Relaxed structures: HfFeGe

Films of HfFeGe with (001) faces were cut to different thicknesses. Each has the bulk's composition, and bare surfaces. Indices refer to the conventional cell of the ordered crystal (I4/mmm). The in-plane lattice was held at the bulk's, and all atoms relaxed.

The (001) surface of HfFeGe (I4/mmm), 6.6 Å film, spin-polarized, relaxed in r2SCAN (VASP):
6
Lattice="3.7304 0 0 0 3.7304 0 0 0 17.3157" pbc="T T F"
Hf 1.865 1.865 6.578
Ge 0 0 6.778
Fe 1.865 0 8.658
Fe 0 1.865 8.658
Ge 0 0 10.537
Hf 1.865 1.865 10.737

The (001) surface of HfFeGe (I4/mmm), 6.6 Å film, spin-polarized, relaxed in PBEsol (GPAW):
6
Lattice="3.7441 0 0 0 3.7441 0 0 0 17.3157" pbc="T T F"
Hf 1.872 1.872 6.839
Ge 0 0 7.097
Fe 1.872 0 8.658
Fe 0 1.872 8.658
Ge 0 0 10.219
Hf 1.872 1.872 10.477

The (001) surface of HfFeGe (I4/mmm), 13.1 Å film, spin-polarized, relaxed in r2SCAN (VASP):
12
Lattice="3.7304 0 0 0 3.7304 0 0 0 23.8729" pbc="T T F"
Hf 1.865 1.865 6.443
Ge 0 0 6.617
Fe 1.865 0 8.51
Fe 0 1.865 8.51
Ge 0 0 10.244
Hf 1.865 1.865 10.854
Hf 0 0 13.019
Ge 1.865 1.865 13.629
Fe 1.865 0 15.363
Fe 0 1.865 15.363
Ge 1.865 1.865 17.256
Hf 0 0 17.43

The (001) surface of HfFeGe (I4/mmm), 13.1 Å film, spin-polarized, relaxed in PBEsol (GPAW):
12
Lattice="3.7441 0 0 0 3.7441 0 0 0 23.8729" pbc="T T F"
Hf 1.872 1.872 6.892
Ge 0 0 7.127
Fe 1.872 0 8.705
Fe 0 1.872 8.705
Ge 0 0 10.252
Hf 1.872 1.872 10.794
Hf 0 0 13.079
Ge 1.872 1.872 13.621
Fe 1.872 0 15.168
Fe 0 1.872 15.168
Ge 1.872 1.872 16.746
Hf 0 0 16.981

The (001) surface of HfFeGe (I4/mmm), 19.7 Å film, spin-polarized, relaxed in r2SCAN (VASP):
18
Lattice="3.7304 0 0 0 3.7304 0 0 0 30.4301" pbc="T T F"
Hf 1.865 1.865 6.296
Ge 0 0 6.463
Fe 1.865 0 8.361
Fe 0 1.865 8.361
Ge 0 0 10.099
Hf 1.865 1.865 10.708
Hf 0 0 12.873
Ge 1.865 1.865 13.48
Fe 1.865 0 15.215
Fe 0 1.865 15.215
Ge 1.865 1.865 16.95
Hf 0 0 17.557
Hf 1.865 1.865 19.722
Ge 0 0 20.331
Fe 1.865 0 22.069
Fe 0 1.865 22.069
Ge 0 0 23.967
Hf 1.865 1.865 24.134

The (001) surface of HfFeGe (I4/mmm), 19.7 Å film, spin-polarized, relaxed in PBEsol (GPAW):
18
Lattice="3.7441 0 0 0 3.7441 0 0 0 30.4301" pbc="T T F"
Hf 1.872 1.872 6.884
Ge 0 0 7.112
Fe 1.872 0 8.696
Fe 0 1.872 8.696
Ge 0 0 10.233
Hf 1.872 1.872 10.799
Hf 0 0 13.057
Ge 1.872 1.872 13.594
Fe 1.872 0 15.215
Fe 0 1.872 15.215
Ge 1.872 1.872 16.836
Hf 0 0 17.373
Hf 1.872 1.872 19.631
Ge 0 0 20.197
Fe 1.872 0 21.734
Fe 0 1.872 21.734
Ge 0 0 23.318
Hf 1.872 1.872 23.546
